Relaxed structures: ZrTi3Si8

A uniaxial stress strained ZrTi3Si8 along [100]. Positive strain is tensile. Indices refer to the conventional cell of the ordered crystal (Amm2). The atoms and the rest of the lattice relaxed, so that the only stress is the imposed one.

ZrTi3Si8 (Amm2), -1.5% uniaxial strain along [100], relaxed in r2SCAN:
{"group": "Amm2", "cell": {"a": 7.069, "b": 3.59, "c": 13.942}, "sites": [["Si", "2a", 0, 0, 0.2436], ["Si", "2a", 0, 0, 0.5597], ["Si", "2b", 0.5, 0, 0.2494], ["Si", "2b", 0.5, 0, 0.5651], ["Si", "4c", 0.2538, 0, 0.7455], ["Si", "4c", 0.26, 0, 0.4481], ["Ti", "2b", 0.5, 0, 0.8931], ["Ti", "4c", 0.2515, 0, 0.103], ["Zr", "2a", 0, 0, 0.8957]]}

ZrTi3Si8 (Amm2), -1.5% uniaxial strain along [100], relaxed in PBEsol:
{"group": "Amm2", "cell": {"a": 7.051, "b": 3.581, "c": 13.724}, "sites": [["Si", "2a", 0, 0, 0.2439], ["Si", "2a", 0, 0, 0.5615], ["Si", "2b", 0.5, 0, 0.2498], ["Si", "2b", 0.5, 0, 0.5663], ["Si", "4c", 0.2538, 0, 0.7458], ["Si", "4c", 0.26, 0, 0.4457], ["Ti", "2b", 0.5, 0, 0.8943], ["Ti", "4c", 0.2518, 0, 0.1022], ["Zr", "2a", 0, 0, 0.8966]]}

ZrTi3Si8 (Amm2), -0.75% uniaxial strain along [100], relaxed in r2SCAN:
{"group": "Amm2", "cell": {"a": 7.122, "b": 3.582, "c": 13.916}, "sites": [["Si", "2a", 0, 0, 0.2434], ["Si", "2a", 0, 0, 0.5599], ["Si", "2b", 0.5, 0, 0.2493], ["Si", "2b", 0.5, 0, 0.5644], ["Si", "4c", 0.2539, 0, 0.7458], ["Si", "4c", 0.2596, 0, 0.4481], ["Ti", "2b", 0.5, 0, 0.8934], ["Ti", "4c", 0.2516, 0, 0.103], ["Zr", "2a", 0, 0, 0.8957]]}

ZrTi3Si8 (Amm2), -0.75% uniaxial strain along [100], relaxed in PBEsol:
{"group": "Amm2", "cell": {"a": 7.104, "b": 3.571, "c": 13.704}, "sites": [["Si", "2a", 0, 0, 0.4384], ["Si", "2a", 0, 0, 0.7564], ["Si", "2b", 0.5, 0, 0.4343], ["Si", "2b", 0.5, 0, 0.7504], ["Si", "4c", 0.2539, 0, 0.2539], ["Si", "4c", 0.2596, 0, 0.5542], ["Ti", "2b", 0.5, 0, 0.1054], ["Ti", "4c", 0.2519, 0, 0.8978], ["Zr", "2a", 0, 0, 0.1033]]}

ZrTi3Si8 (Amm2), +0.75% uniaxial strain along [100], relaxed in r2SCAN:
{"group": "Amm2", "cell": {"a": 7.23, "b": 3.567, "c": 13.871}, "sites": [["Si", "2a", 0, 0, 0.4399], ["Si", "2a", 0, 0, 0.757], ["Si", "2b", 0.5, 0, 0.437], ["Si", "2b", 0.5, 0, 0.7509], ["Si", "4c", 0.254, 0, 0.2537], ["Si", "4c", 0.2588, 0, 0.5518], ["Ti", "2b", 0.5, 0, 0.106], ["Ti", "4c", 0.2518, 0, 0.897], ["Zr", "2a", 0, 0, 0.1042]]}

ZrTi3Si8 (Amm2), +0.75% uniaxial strain along [100], relaxed in PBEsol:
{"group": "Amm2", "cell": {"a": 7.212, "b": 3.554, "c": 13.663}, "sites": [["Si", "2a", 0, 0, 0.4381], ["Si", "2a", 0, 0, 0.7569], ["Si", "2b", 0.5, 0, 0.4355], ["Si", "2b", 0.5, 0, 0.7507], ["Si", "4c", 0.254, 0, 0.2533], ["Si", "4c", 0.259, 0, 0.5542], ["Ti", "2b", 0.5, 0, 0.105], ["Ti", "4c", 0.2521, 0, 0.8978], ["Zr", "2a", 0, 0, 0.1033]]}

ZrTi3Si8 (Amm2), +1.5% uniaxial strain along [100], relaxed in r2SCAN:
{"group": "Amm2", "cell": {"a": 7.284, "b": 3.559, "c": 13.848}, "sites": [["Si", "2a", 0, 0, 0.4398], ["Si", "2a", 0, 0, 0.7573], ["Si", "2b", 0.5, 0, 0.4376], ["Si", "2b", 0.5, 0, 0.751], ["Si", "4c", 0.2541, 0, 0.2534], ["Si", "4c", 0.2585, 0, 0.5518], ["Ti", "2b", 0.5, 0, 0.1058], ["Ti", "4c", 0.2519, 0, 0.897], ["Zr", "2a", 0, 0, 0.1042]]}

ZrTi3Si8 (Amm2), +1.5% uniaxial strain along [100], relaxed in PBEsol:
{"group": "Amm2", "cell": {"a": 7.265, "b": 3.545, "c": 13.642}, "sites": [["Si", "2a", 0, 0, 0.438], ["Si", "2a", 0, 0, 0.7572], ["Si", "2b", 0.5, 0, 0.4361], ["Si", "2b", 0.5, 0, 0.7508], ["Si", "4c", 0.2541, 0, 0.253], ["Si", "4c", 0.2587, 0, 0.5541], ["Ti", "2b", 0.5, 0, 0.1048], ["Ti", "4c", 0.2522, 0, 0.8977], ["Zr", "2a", 0, 0, 0.1033]]}

ZrTi3Si8 (Amm2), +1.5% uniaxial strain along [100], other dimensions held, relaxed in r2SCAN:
{"group": "Amm2", "cell": {"a": 7.284, "b": 3.574, "c": 13.894}, "sites": [["Si", "2a", 0, 0, 0.4399], ["Si", "2a", 0, 0, 0.7571], ["Si", "2b", 0.5, 0, 0.4376], ["Si", "2b", 0.5, 0, 0.7509], ["Si", "4c", 0.2541, 0, 0.2535], ["Si", "4c", 0.2585, 0, 0.5517], ["Ti", "2b", 0.5, 0, 0.106], ["Ti", "4c", 0.2519, 0, 0.8968], ["Zr", "2a", 0, 0, 0.1043]]}

ZrTi3Si8 (Amm2), +1.5% uniaxial strain along [100], other dimensions held, relaxed in PBEsol:
{"group": "Amm2", "cell": {"a": 7.265, "b": 3.562, "c": 13.685}, "sites": [["Si", "2a", 0, 0, 0.4382], ["Si", "2a", 0, 0, 0.757], ["Si", "2b", 0.5, 0, 0.436], ["Si", "2b", 0.5, 0, 0.7507], ["Si", "4c", 0.2541, 0, 0.2532], ["Si", "4c", 0.2587, 0, 0.5541], ["Ti", "2b", 0.5, 0, 0.1049], ["Ti", "4c", 0.2522, 0, 0.8977], ["Zr", "2a", 0, 0, 0.1033]]}
